Relaxed structures: MoGe2

Biaxial strain was applied to MoGe2 in the (0001) plane. Positive strain is tensile. The atoms and the rest of the lattice relaxed, so that the only stress is the imposed one.

MoGe2 (P6222), relaxed in r2SCAN+D3(BJ)-ATM:
{"group": "P6_222", "cell": {"a": 4.787, "c": 6.749}, "sites": [["Ge", "6i", 0.1664, 0.3328, 0], ["Mo", "3c", 0, 0.5, "2/3"]]}

MoGe2 (P6222), relaxed in r2SCAN0:
{"group": "P6_222", "cell": {"a": 4.755, "c": 6.718}, "sites": [["Ge", "6i", 0.1659, 0.3319, 0], ["Mo", "3c", 0, 0.5, "2/3"]]}

MoGe2 (P6222), -1.5% biaxial strain in the (0001) plane, relaxed in r2SCAN:
{"group": "P6_222", "cell": {"a": 4.734, "c": 6.831}, "sites": [["Ge", "6i", 0.1663, 0.3327, 0], ["Mo", "3c", 0, 0.5, "2/3"]]}

MoGe2 (P6222), -1.5% biaxial strain in the (0001) plane, relaxed in PBEsol:
{"group": "P6_222", "cell": {"a": 4.709, "c": 6.813}, "sites": [["Ge", "6i", 0.1665, 0.333, 0], ["Mo", "3c", 0, 0.5, "2/3"]]}

MoGe2 (P6222), -1.5% biaxial strain in the (0001) plane, relaxed in r2SCAN+D3(BJ)-ATM:
{"group": "P6_222", "cell": {"a": 4.715, "c": 6.814}, "sites": [["Ge", "6i", 0.1663, 0.3326, 0], ["Mo", "3c", 0, 0.5, "2/3"]]}

MoGe2 (P6222), -1.5% biaxial strain in the (0001) plane, relaxed in r2SCAN0:
{"group": "P6_222", "cell": {"a": 4.684, "c": 6.781}, "sites": [["Ge", "6i", 0.1659, 0.3318, 0], ["Mo", "3c", 0, 0.5, "2/3"]]}

MoGe2 (P6222), -1.5% biaxial strain in the (0001) plane, relaxed in HSE06:
{"group": "P6_222", "cell": {"a": 4.708, "c": 6.806}, "sites": [["Ge", "6i", 0.1661, 0.3322, 0], ["Mo", "3c", 0, 0.5, "2/3"]]}

MoGe2 (P6222), -0.75% biaxial strain in the (0001) plane, relaxed in r2SCAN:
{"group": "P6_222", "cell": {"a": 4.77, "c": 6.797}, "sites": [["Ge", "6i", 0.1664, 0.3328, 0], ["Mo", "3c", 0, 0.5, "2/3"]]}

MoGe2 (P6222), -0.75% biaxial strain in the (0001) plane, relaxed in PBEsol:
{"group": "P6_222", "cell": {"a": 4.744, "c": 6.779}, "sites": [["Ge", "6i", 0.1665, 0.333, 0], ["Mo", "3c", 0, 0.5, "2/3"]]}

MoGe2 (P6222), -0.75% biaxial strain in the (0001) plane, relaxed in r2SCAN+D3(BJ)-ATM:
{"group": "P6_222", "cell": {"a": 4.751, "c": 6.781}, "sites": [["Ge", "6i", 0.1663, 0.3327, 0], ["Mo", "3c", 0, 0.5, "2/3"]]}

MoGe2 (P6222), -0.75% biaxial strain in the (0001) plane, relaxed in r2SCAN0:
{"group": "P6_222", "cell": {"a": 4.72, "c": 6.749}, "sites": [["Ge", "6i", 0.1659, 0.3318, 0], ["Mo", "3c", 0, 0.5, "2/3"]]}

MoGe2 (P6222), -0.75% biaxial strain in the (0001) plane, relaxed in HSE06:
{"group": "P6_222", "cell": {"a": 4.744, "c": 6.773}, "sites": [["Ge", "6i", 0.1661, 0.3323, 0], ["Mo", "3c", 0, 0.5, "2/3"]]}

MoGe2 (P6222), +0.75% biaxial strain in the (0001) plane, relaxed in r2SCAN:
{"group": "P6_222", "cell": {"a": 4.842, "c": 6.734}, "sites": [["Ge", "6i", 0.1665, 0.3331, 0], ["Mo", "3c", 0, 0.5, "2/3"]]}

MoGe2 (P6222), +0.75% biaxial strain in the (0001) plane, relaxed in PBEsol:
{"group": "P6_222", "cell": {"a": 4.816, "c": 6.716}, "sites": [["Ge", "6i", 0.1667, 0.3334, 0], ["Mo", "3c", 0, 0.5, "2/3"]]}

MoGe2 (P6222), +0.75% biaxial strain in the (0001) plane, relaxed in r2SCAN+D3(BJ)-ATM:
{"group": "P6_222", "cell": {"a": 4.823, "c": 6.718}, "sites": [["Ge", "6i", 0.1665, 0.3329, 0], ["Mo", "3c", 0, 0.5, "2/3"]]}

MoGe2 (P6222), +0.75% biaxial strain in the (0001) plane, relaxed in r2SCAN0:
{"group": "P6_222", "cell": {"a": 4.791, "c": 6.688}, "sites": [["Ge", "6i", 0.166, 0.332, 0], ["Mo", "3c", 0, 0.5, "2/3"]]}

MoGe2 (P6222), +0.75% biaxial strain in the (0001) plane, relaxed in HSE06:
{"group": "P6_222", "cell": {"a": 4.816, "c": 6.712}, "sites": [["Ge", "6i", 0.1663, 0.3325, 0], ["Mo", "3c", 0, 0.5, "2/3"]]}

MoGe2 (P6222), +1.5% biaxial strain in the (0001) plane, relaxed in r2SCAN:
{"group": "P6_222", "cell": {"a": 4.878, "c": 6.705}, "sites": [["Ge", "6i", 0.1666, 0.3332, 0], ["Mo", "3c", 0, 0.5, "2/3"]]}

MoGe2 (P6222), +1.5% biaxial strain in the (0001) plane, relaxed in PBEsol:
{"group": "P6_222", "cell": {"a": 4.852, "c": 6.686}, "sites": [["Ge", "6i", 0.1668, 0.3336, 0], ["Mo", "3c", 0, 0.5, "2/3"]]}

MoGe2 (P6222), +1.5% biaxial strain in the (0001) plane, relaxed in r2SCAN+D3(BJ)-ATM:
{"group": "P6_222", "cell": {"a": 4.859, "c": 6.689}, "sites": [["Ge", "6i", 0.1665, 0.3331, 0], ["Mo", "3c", 0, 0.5, "2/3"]]}

MoGe2 (P6222), +1.5% biaxial strain in the (0001) plane, relaxed in r2SCAN0:
{"group": "P6_222", "cell": {"a": 4.827, "c": 6.66}, "sites": [["Ge", "6i", 0.166, 0.332, 0], ["Mo", "3c", 0, 0.5, "2/3"]]}

MoGe2 (P6222), +1.5% biaxial strain in the (0001) plane, relaxed in HSE06:
{"group": "P6_222", "cell": {"a": 4.851, "c": 6.684}, "sites": [["Ge", "6i", 0.1663, 0.3327, 0], ["Mo", "3c", 0, 0.5, "2/3"]]}

MoGe2 (P6222), +1.5% biaxial strain in the (0001) plane, other dimensions held, relaxed in r2SCAN:
{"group": "P6_222", "cell": {"a": 4.878, "c": 6.765}, "sites": [["Ge", "6i", 0.1667, 0.3334, 0], ["Mo", "3c", 0, 0.5, "2/3"]]}

MoGe2 (P6222), +1.5% biaxial strain in the (0001) plane, other dimensions held, relaxed in PBEsol:
{"group": "P6_222", "cell": {"a": 4.852, "c": 6.747}, "sites": [["Ge", "6i", 0.1669, 0.3338, 0], ["Mo", "3c", 0, 0.5, "2/3"]]}

MoGe2 (P6222), +1.5% biaxial strain in the (0001) plane, other dimensions held, relaxed in r2SCAN+D3(BJ)-ATM:
{"group": "P6_222", "cell": {"a": 4.859, "c": 6.749}, "sites": [["Ge", "6i", 0.1666, 0.3332, 0], ["Mo", "3c", 0, 0.5, "2/3"]]}

MoGe2 (P6222), +1.5% biaxial strain in the (0001) plane, other dimensions held, relaxed in r2SCAN0:
{"group": "P6_222", "cell": {"a": 4.827, "c": 6.718}, "sites": [["Ge", "6i", 0.1661, 0.3322, 0], ["Mo", "3c", 0, 0.5, "2/3"]]}

MoGe2 (P6222), +1.5% biaxial strain in the (0001) plane, other dimensions held, relaxed in HSE06:
{"group": "P6_222", "cell": {"a": 4.851, "c": 6.742}, "sites": [["Ge", "6i", 0.1664, 0.3328, 0], ["Mo", "3c", 0, 0.5, "2/3"]]}
